Computed properties of ZnSb2O6 (C2/m)

This crystal was derived from ZnV2O6 (C2/m) by replacing V by Sb.

Method
We optimised the atoms and lattice with plane-wave r2SCAN in VASP, keeping the symmetry. We then ran the hybrid HSE06 (VASP) and the hybrid DSH (VASP) on the result. For comparison we relaxed it with PBEsol (VASP).

Computing times, on virtual CPUs of a shared Intel Xeon server
Method | k-points | One run
r2SCAN (VASP) | 9×9×5 | 5 min on 8 CPUs
PBEsol (VASP) | 9×9×5 | 4.2 min on 1 CPU
rSCAN (VASP) | 9×9×5 | 9.4 min on 4 CPUs
DSH (VASP) | 5×5×3 | 13 min on 16 CPUs
HSE06 (VASP) | 5×5×3 | 17 min on 16 CPUs
One run is the wall time to compute the 9-atom cell from scratch, at fixed geometry with those k-points, plus any analysis of its bands, orbitals and charges, which differs between methods. One run of DSH (VASP) leaves out the run for its permittivity.

A machine-learned potential finds that this structure, once disturbed, distorts and gains at least 25 meV per atom. Spin-orbit coupling is left out of the properties listed below, though the crystal holds Sb. DSH is the doubly screened hybrid on PBE, with full exact exchange at short range, a share 1/ε∞ at long range, and a range that follows from the valence electrons' density. By the cell's electronic permittivity in PBEsol, 1/ε∞ is 20.7%.

Structure
The crystal is monoclinic (C2/m). Its primitive cell in POSCAR format:
ZnSb2O6
1.0
4.9537 -1.9132 -0.1417
4.9537 1.9132 -0.1417
-2.8205 0 5.861
O Sb Zn
6 2 1
Direct
0.0023 0.0023 0.6926
0.9977 0.9977 0.3074
0.3002 0.3002 0.4341
0.6998 0.6998 0.5659
0.3526 0.3526 0.92
0.6474 0.6474 0.08
0.1787 0.1787 0.6326
0.8213 0.8213 0.3674
0 0 0

Zn has 6 O at 2.01 to 2.32 Å; Sb has 6 O at 1.87 to 2.13 Å.

Properties
Property | Method and value
Band gap (eV) | r2SCAN gives 1.37, HSE06 gives 2.46, PBEsol gives 0.67, DSH gives 3.37
Formation energy (eV/atom) | r2SCAN gives −1.469, PBEsol gives −1.347
Volume per atom (Å³) | r2SCAN gives 12.17, PBEsol gives 12.25
Harmonic-mean electron mass (m_e) | r2SCAN gives 0.246, PBEsol gives 0.201

In r2SCAN the gap is indirect; the valence edge is mainly O p; the conduction edge is mainly Sb s, O s and O p. The machine-learned potential MACE-MPA-0 has no result, as it relaxes the parent to another structure.

Experiment
A sample of this composition has been made, with a cell that fits P-31m (Nikulin et al., 2017).